Computed properties of Sn6Si5C (Cm)

The starting structure is that of Si (P6_3/mmc), with 1/2 of the Si replaced by Sn and 1/12 of the Si replaced by C in one ordered arrangement.

Method
We optimised the atoms and lattice with plane-wave r2SCAN in VASP, keeping the symmetry. For comparison we relaxed it with the machine-learned potential PET-OMat-S.

Computing times, on virtual CPUs of a shared Intel Xeon server
Method | k-points | One run
r2SCAN (VASP) | 8×8×4 | not given
r2SCAN (GPAW) | 8×8×4 | 16 min on 8 CPUs
MS-PBEl (VASP) | 8×8×4 | not given
HSE06 (VASP) | 5×5×2 | not given
PET-OMat-S | n/a | under 1 s on 1 CPU
One run is the wall time to compute the 12-atom cell from scratch, at fixed geometry with those k-points, plus any analysis of its bands, orbitals and charges, which differs between methods.

The formation energy's elemental references include diamond-cubic C. The density of states is a broadened average over interpolated bands, and can be 20% or more from the value at the Fermi level itself.

Properties
Formation energy (eV/atom): r2SCAN gives 0.325, PET-OMat-S gives 0.309
Volume per atom (Å³): r2SCAN gives 24.99, PET-OMat-S gives 25.65
Bulk modulus (GPa): PET-OMat-S gives 59
Density of states within 0.4 eV of E_F (states/eV per atom): r2SCAN gives 0.11

It has no band gap in r2SCAN.

Stability
At 0 K, PET-OMat-S finds no imaginary vibration in a supercell of 24 atoms. In r2SCAN it is unstable against its elements.

Structure
The crystal is monoclinic (Cm). Its primitive cell in fractional coordinates:
a, b, c = 4.082, 7.949, 9.941 Å; α, β, γ = 105.36°, 90°, 104.88°
C 0.2376 0.4753 0.4217
Si 0.9656 0.9311 0.3878
Si 0.0395 0.079 0.624
Si 0.6225 0.2449 0.6744
Si 0.4378 0.8755 0.9245
Si 0.5774 0.1548 0.0941
Sn 0.1005 0.201 0.2625
Sn 0.3564 0.7129 0.3294
Sn 0.7485 0.4971 0.5425
Sn 0.9175 0.8351 0.7592
Sn 0.6884 0.3767 0.9415
Sn 0.3083 0.6166 0.0385